Orthorhombic BaMg6Li2Au2 from first principles

BaMg6Li2Au2 was built from BaMg6Ag4 (P-6m2) by replacing 50% of the Ag by Au in an ordered pattern, then replacing Ag by Li.

VASP relaxed the cell in r2SCAN, with PBE PAW potentials (Li_sv, Mg, Ba_sv_GW, Au), a 520 eV cutoff, Gaussian smearing of 0.1 eV. A copy was also relaxed with the machine-learned potential PET-OMAD-S.

Computing times, on virtual CPUs of a shared Intel Xeon server
Method | k-points | One run
r2SCAN (VASP) | 5×5×7 | not given
r2SCAN (GPAW) | 5×5×7 | 10 min on 8 CPUs
PET-OMAD-S | n/a | under 1 s on 1 CPU
One run is the wall time to compute the 11-atom cell from scratch, at fixed geometry with those k-points, plus any analysis of its bands, orbitals and charges, which differs between methods.

The density of states is a broadened average over interpolated bands, and can be 20% or more from the value at the Fermi level itself.

The crystal is orthorhombic (Amm2). Its primitive cell in extended XYZ format, in Å:
11
Lattice="4.0525 0 7.0191 4.1137 0 -7.0545 0 4.4774 0" pbc="T T T"
Mg 4.278 0 0.442
Mg 5.809 0 3.093
Mg 2.178 0 3.422
Mg 4 2.239 -4.08
Mg 5.534 2.239 -1.424
Mg 2.528 2.239 -1.46
Au 3.951 0 -2.281
Au 5.717 2.239 1.379
Li 4.128 2.239 3.884
Li 2.753 2.239 1.502
Ba 8.101 0 0.002

Property | Method and value
Formation energy (eV/atom) | r2SCAN gives −0.307, PET-OMAD-S gives −0.288
Volume per atom (Å³) | r2SCAN gives 23.39, PET-OMAD-S gives 22.80
Bulk modulus (GPa) | PET-OMAD-S gives 34
Density of states within 0.4 eV of E_F (states/eV per atom) | r2SCAN gives 0.52

It has no band gap in r2SCAN.

At 0 K, PET-OMAD-S finds no imaginary vibration in a supercell of 22 atoms.